Relaxed structures: Pt4NiAu

Films of Pt4NiAu were cut with (110) or (101) faces. Each has the bulk's composition, and bare surfaces. The in-plane lattice was held at the bulk's, and all atoms relaxed.

The (110) surface of Pt4NiAu (P4/mmm), 7.8 Å film, spin-polarized, relaxed in r2SCAN:
24
Lattice="11.6458 0 0 0 3.9221 0 0 0 18.8581" pbc="T T F"
Au 5.823 0 6.321
Pt 3.731 1.961 6.548
Pt 7.915 1.961 6.548
Pt 1.733 0 6.594
Pt 9.913 0 6.594
Ni 0 1.961 6.598
Au 5.823 1.961 8.398
Ni 0 0 8.482
Pt 3.766 0 8.459
Pt 7.88 0 8.459
Pt 1.717 1.961 8.464
Pt 9.929 1.961 8.464
Pt 1.717 0 10.395
Pt 9.929 0 10.395
Ni 0 1.961 10.376
Pt 3.766 1.961 10.399
Pt 7.88 1.961 10.399
Au 5.823 0 10.461
Ni 0 0 12.26
Pt 3.731 0 12.31
Pt 7.915 0 12.31
Pt 1.733 1.961 12.264
Pt 9.913 1.961 12.264
Au 5.823 1.961 12.537

The (110) surface of Pt4NiAu (P4/mmm), 7.8 Å film, spin-polarized, relaxed in PBEsol:
24
Lattice="11.4855 0 0 0 3.9057 0 0 0 18.8581" pbc="T T F"
Au 5.743 0 6.321
Pt 3.673 1.953 6.546
Pt 7.812 1.953 6.546
Pt 1.708 0 6.612
Pt 9.777 0 6.612
Ni 0 1.953 6.672
Au 5.743 1.953 8.395
Ni 0 0 8.489
Pt 3.736 0 8.45
Pt 7.749 0 8.45
Pt 1.739 1.953 8.485
Pt 9.747 1.953 8.485
Pt 1.739 0 10.373
Pt 9.747 0 10.373
Ni 0 1.953 10.369
Pt 3.736 1.953 10.408
Pt 7.749 1.953 10.408
Au 5.743 0 10.464
Ni 0 0 12.186
Pt 1.708 1.953 12.246
Pt 9.777 1.953 12.246
Pt 3.673 0 12.312
Pt 7.812 0 12.312
Au 5.743 1.953 12.537

The (101) surface of Pt4NiAu (P4/mmm), 10.7 Å film, spin-polarized, relaxed in r2SCAN:
24
Lattice="11.9715 0 0 0 2.7733 0 0 0 22.9538" pbc="T T F"
Pt 1.165 1.387 6.636
Pt 7.422 0 6.831
Au 5.071 1.387 7.077
Ni 11.173 0 7.492
Pt 2.943 0 8.175
Pt 9.239 1.387 8.357
Pt 0.687 1.387 9.223
Pt 6.986 0 9.372
Au 4.634 1.387 10.036
Ni 10.602 0 10.104
Pt 2.348 0 11
Pt 8.682 1.387 11.149
Pt 0.02 1.387 11.804
Pt 6.354 0 11.954
Ni 10.071 0 12.85
Au 4.068 1.387 12.918
Pt 1.716 0 13.581
Pt 8.014 1.387 13.731
Pt 11.434 1.387 14.597
Pt 5.759 0 14.779
Ni 9.5 0 15.462
Au 3.63 1.387 15.877
Pt 1.28 0 16.122
Pt 7.536 1.387 16.318

The (101) surface of Pt4NiAu (P4/mmm), 10.7 Å film, spin-polarized, relaxed in PBEsol:
24
Lattice="11.8129 0 0 0 2.7617 0 0 0 22.9538" pbc="T T F"
Pt 1.18 1.381 6.676
Pt 7.397 0 6.81
Au 5.073 1.381 7.155
Ni 11.082 0 7.589
Pt 2.931 0 8.195
Pt 9.145 1.381 8.366
Pt 6.909 0 9.345
Pt 0.706 1.381 9.268
Ni 10.484 0 10.124
Au 4.584 1.381 10.05
Pt 2.326 0 11.017
Pt 8.56 1.381 11.115
Pt 0.027 1.381 11.839
Pt 6.26 0 11.937
Ni 9.916 0 12.829
Au 4.002 1.381 12.903
Pt 1.678 0 13.608
Pt 7.88 1.381 13.685
Pt 11.254 1.381 14.588
Pt 5.655 0 14.759
Ni 9.317 0 15.365
Au 3.513 1.381 15.799
Pt 1.19 0 16.144
Pt 7.406 1.381 16.278
